Relaxed structures: Sc4As3Se

In Sc4As3Se, a fraction x of the As atoms was replaced by P. Every composition used one cell of 8 atoms with 3 of these sites, and the atoms and the lattice relaxed.

Sc4As3Se (Pm-3m), relaxed in PBEsol (our DFT code):
{"group": "Pm-3m", "cell": {"a": 5.403}, "sites": [["As", "3d", 0, 0, 0.5], ["Sc", "1a", 0, 0, 0], ["Sc", "3c", 0, 0.5, 0.5], ["Se", "1b", 0.5, 0.5, 0.5]]}

Sc4As3Se (Pm-3m), relaxed in LDA (VASP):
{"group": "Pm-3m", "cell": {"a": 5.357}, "sites": [["As", "3d", 0, 0, 0.5], ["Sc", "1a", 0, 0, 0], ["Sc", "3c", 0, 0.5, 0.5], ["Se", "1b", 0.5, 0.5, 0.5]]}

Sc4As3Se (Pm-3m), relaxed in MS2 (VASP):
{"group": "Pm-3m", "cell": {"a": 5.463}, "sites": [["As", "3d", 0, 0, 0.5], ["Sc", "1a", 0, 0, 0], ["Sc", "3c", 0, 0.5, 0.5], ["Se", "1b", 0.5, 0.5, 0.5]]}

Sc4As3Se (Pm-3m), relaxed in MS1 (VASP):
{"group": "Pm-3m", "cell": {"a": 5.492}, "sites": [["As", "3d", 0, 0, 0.5], ["Sc", "1a", 0, 0, 0], ["Sc", "3c", 0, 0.5, 0.5], ["Se", "1b", 0.5, 0.5, 0.5]]}

Sc4As3Se (Pm-3m), relaxed in HSEsol (our DFT code):
{"group": "Pm-3m", "cell": {"a": 5.407}, "sites": [["As", "3d", 0, 0, 0.5], ["Sc", "1a", 0, 0, 0], ["Sc", "3c", 0, 0.5, 0.5], ["Se", "1b", 0.5, 0.5, 0.5]]}

Sc4As3Se (Pm-3m), relaxed in HSE06 (our DFT code):
{"group": "Pm-3m", "cell": {"a": 5.455}, "sites": [["As", "3d", 0, 0, 0.5], ["Sc", "1a", 0, 0, 0], ["Sc", "3c", 0, 0.5, 0.5], ["Se", "1b", 0.5, 0.5, 0.5]]}

Sc4As2PSe (P4/mmm), relaxed in PBEsol (our DFT code):
{"group": "P4/mmm", "cell": {"a": 5.362, "c": 5.363}, "sites": [["As", "2f", 0, 0.5, 0], ["P", "1b", 0, 0, 0.5], ["Sc", "1a", 0, 0, 0], ["Sc", "1c", 0.5, 0.5, 0], ["Sc", "2e", 0, 0.5, 0.5], ["Se", "1d", 0.5, 0.5, 0.5]]}

Sc4As2PSe (P4/mmm), relaxed in LDA (VASP):
{"group": "P4/mmm", "cell": {"a": 5.318, "c": 5.319}, "sites": [["As", "2f", 0, 0.5, 0], ["P", "1b", 0, 0, 0.5], ["Sc", "1a", 0, 0, 0], ["Sc", "1c", 0.5, 0.5, 0], ["Sc", "2e", 0, 0.5, 0.5], ["Se", "1d", 0.5, 0.5, 0.5]]}

Sc4As2PSe (P4/mmm), relaxed in MS2 (VASP):
{"group": "P4/mmm", "cell": {"a": 5.423, "c": 5.425}, "sites": [["As", "2f", 0, 0.5, 0], ["P", "1b", 0, 0, 0.5], ["Sc", "1a", 0, 0, 0], ["Sc", "1c", 0.5, 0.5, 0], ["Sc", "2e", 0, 0.5, 0.5], ["Se", "1d", 0.5, 0.5, 0.5]]}

Sc4As2PSe (P4/mmm), relaxed in MS1 (VASP):
{"group": "P4/mmm", "cell": {"a": 5.455, "c": 5.457}, "sites": [["As", "2f", 0, 0.5, 0], ["P", "1b", 0, 0, 0.5], ["Sc", "1a", 0, 0, 0], ["Sc", "1c", 0.5, 0.5, 0], ["Sc", "2e", 0, 0.5, 0.5], ["Se", "1d", 0.5, 0.5, 0.5]]}

Sc4As2PSe (P4/mmm), relaxed in HSEsol (our DFT code):
{"group": "P4/mmm", "cell": {"a": 5.367, "c": 5.368}, "sites": [["As", "2f", 0, 0.5, 0], ["P", "1b", 0, 0, 0.5], ["Sc", "1a", 0, 0, 0], ["Sc", "1c", 0.5, 0.5, 0], ["Sc", "2e", 0, 0.5, 0.5], ["Se", "1d", 0.5, 0.5, 0.5]]}

Sc4As2PSe (P4/mmm), relaxed in HSE06 (our DFT code):
{"group": "P4/mmm", "cell": {"a": 5.414, "c": 5.415}, "sites": [["As", "2f", 0, 0.5, 0], ["P", "1b", 0, 0, 0.5], ["Sc", "1a", 0, 0, 0], ["Sc", "1c", 0.5, 0.5, 0], ["Sc", "2e", 0, 0.5, 0.5], ["Se", "1d", 0.5, 0.5, 0.5]]}

Sc4AsP2Se (P4/mmm), relaxed in PBEsol (our DFT code):
{"group": "P4/mmm", "cell": {"a": 5.322, "c": 5.32}, "sites": [["As", "1b", 0, 0, 0.5], ["P", "2f", 0, 0.5, 0], ["Sc", "1a", 0, 0, 0], ["Sc", "1c", 0.5, 0.5, 0], ["Sc", "2e", 0, 0.5, 0.5], ["Se", "1d", 0.5, 0.5, 0.5]]}

Sc4AsP2Se (P4/mmm), relaxed in LDA (VASP):
{"group": "P4/mmm", "cell": {"a": 5.279, "c": 5.277}, "sites": [["As", "1b", 0, 0, 0.5], ["P", "2f", 0, 0.5, 0], ["Sc", "1a", 0, 0, 0], ["Sc", "1c", 0.5, 0.5, 0], ["Sc", "2e", 0, 0.5, 0.5], ["Se", "1d", 0.5, 0.5, 0.5]]}

Sc4AsP2Se (P4/mmm), relaxed in MS1 (VASP):
{"group": "P4/mmm", "cell": {"a": 5.417, "c": 5.416}, "sites": [["As", "1b", 0, 0, 0.5], ["P", "2f", 0, 0.5, 0], ["Sc", "1a", 0, 0, 0], ["Sc", "1c", 0.5, 0.5, 0], ["Sc", "2e", 0, 0.5, 0.5], ["Se", "1d", 0.5, 0.5, 0.5]]}

Sc4AsP2Se (P4/mmm), relaxed in HSEsol (our DFT code):
{"group": "P4/mmm", "cell": {"a": 5.328, "c": 5.326}, "sites": [["As", "1b", 0, 0, 0.5], ["P", "2f", 0, 0.5, 0], ["Sc", "1a", 0, 0, 0], ["Sc", "1c", 0.5, 0.5, 0], ["Sc", "2e", 0, 0.5, 0.5], ["Se", "1d", 0.5, 0.5, 0.5]]}

Sc4AsP2Se (P4/mmm), relaxed in HSE06 (our DFT code):
{"group": "P4/mmm", "cell": {"a": 5.373, "c": 5.371}, "sites": [["As", "1b", 0, 0, 0.5], ["P", "2f", 0, 0.5, 0], ["Sc", "1a", 0, 0, 0], ["Sc", "1c", 0.5, 0.5, 0], ["Sc", "2e", 0, 0.5, 0.5], ["Se", "1d", 0.5, 0.5, 0.5]]}

Sc4P3Se (Pm-3m), relaxed in PBEsol (our DFT code):
{"group": "Pm-3m", "cell": {"a": 5.28}, "sites": [["P", "3d", 0, 0, 0.5], ["Sc", "1a", 0, 0, 0], ["Sc", "3c", 0, 0.5, 0.5], ["Se", "1b", 0.5, 0.5, 0.5]]}

Sc4P3Se (Pm-3m), relaxed in LDA (VASP):
{"group": "Pm-3m", "cell": {"a": 5.238}, "sites": [["P", "3d", 0, 0, 0.5], ["Sc", "1a", 0, 0, 0], ["Sc", "3c", 0, 0.5, 0.5], ["Se", "1b", 0.5, 0.5, 0.5]]}

Sc4P3Se (Pm-3m), relaxed in MS2 (VASP):
{"group": "Pm-3m", "cell": {"a": 5.344}, "sites": [["P", "3d", 0, 0, 0.5], ["Sc", "1a", 0, 0, 0], ["Sc", "3c", 0, 0.5, 0.5], ["Se", "1b", 0.5, 0.5, 0.5]]}

Sc4P3Se (Pm-3m), relaxed in MS1 (VASP):
{"group": "Pm-3m", "cell": {"a": 5.376}, "sites": [["P", "3d", 0, 0, 0.5], ["Sc", "1a", 0, 0, 0], ["Sc", "3c", 0, 0.5, 0.5], ["Se", "1b", 0.5, 0.5, 0.5]]}

Sc4P3Se (Pm-3m), relaxed in HSEsol (our DFT code):
{"group": "Pm-3m", "cell": {"a": 5.287}, "sites": [["P", "3d", 0, 0, 0.5], ["Sc", "1a", 0, 0, 0], ["Sc", "3c", 0, 0.5, 0.5], ["Se", "1b", 0.5, 0.5, 0.5]]}

Sc4P3Se (Pm-3m), relaxed in HSE06 (our DFT code):
{"group": "Pm-3m", "cell": {"a": 5.33}, "sites": [["P", "3d", 0, 0, 0.5], ["Sc", "1a", 0, 0, 0], ["Sc", "3c", 0, 0.5, 0.5], ["Se", "1b", 0.5, 0.5, 0.5]]}
